Relaxed structures: AlVO4

In AlVO4, every V atom was replaced by Nb or Ta. Each began in the structure of AlVO4, and the atoms and the lattice relaxed within its symmetry.

AlVO4 (F-43m), relaxed in LDA (GPAW):
{"group": "F-43m", "cell": {"a": 7.896}, "sites": [["Al", "4a", 0, 0, 0], ["O", "16e", 0.1274, 0.1274, 0.1274], ["V", "4c", 0.25, 0.25, 0.25]]}

AlNbO4 (F-43m), relaxed in LDA (GPAW):
{"group": "F-43m", "cell": {"a": 8.199}, "sites": [["Al", "4a", 0, 0, 0], ["Nb", "4c", 0.25, 0.25, 0.25], ["O", "16e", 0.1229, 0.1229, 0.1229]]}

AlTaO4 (F-43m), relaxed in HSE06 (VASP):
{"group": "F-43m", "cell": {"a": 8.269}, "sites": [["Al", "4a", 0, 0, 0], ["O", "16e", 0.1218, 0.1218, 0.1218], ["Ta", "4c", 0.25, 0.25, 0.25]]}

AlTaO4 (F-43m), relaxed in PBEsol (Quantum ESPRESSO):
{"group": "F-43m", "cell": {"a": 8.298}, "sites": [["Al", "4a", 0, 0, 0], ["O", "16e", 0.1219, 0.1219, 0.1219], ["Ta", "4c", 0.25, 0.25, 0.25]]}

AlTaO4 (F-43m), relaxed in LDA (GPAW):
{"group": "F-43m", "cell": {"a": 8.231}, "sites": [["Al", "4a", 0, 0, 0], ["O", "16e", 0.1222, 0.1222, 0.8778], ["Ta", "4d", 0.25, 0.25, 0.75]]}

AlTaO4 (F-43m), held on the lattice of AlVO4, relaxed in HSE06 (VASP):
{"group": "F-43m", "cell": {"a": 7.93}, "sites": [["Al", "4a", 0, 0, 0], ["O", "16e", 0.1204, 0.1204, 0.1204], ["Ta", "4c", 0.25, 0.25, 0.25]]}

AlTaO4 (F-43m), held on the lattice of AlVO4, relaxed in PBEsol (Quantum ESPRESSO):
{"group": "F-43m", "cell": {"a": 7.971}, "sites": [["Al", "4a", 0, 0, 0], ["O", "16e", 0.1205, 0.1205, 0.1205], ["Ta", "4c", 0.25, 0.25, 0.25]]}

AlTaO4 (F-43m), held on the lattice of AlVO4, relaxed in r2SCAN (VASP):
{"group": "F-43m", "cell": {"a": 7.958}, "sites": [["Al", "4a", 0, 0, 0], ["O", "16e", 0.1203, 0.1203, 0.1203], ["Ta", "4c", 0.25, 0.25, 0.25]]}

AlTaO4 (F-43m), held on the lattice of AlVO4, relaxed in LDA (GPAW):
{"group": "F-43m", "cell": {"a": 7.895}, "sites": [["Al", "4a", 0, 0, 0], ["O", "16e", 0.1209, 0.1209, 0.1209], ["Ta", "4c", 0.25, 0.25, 0.25]]}
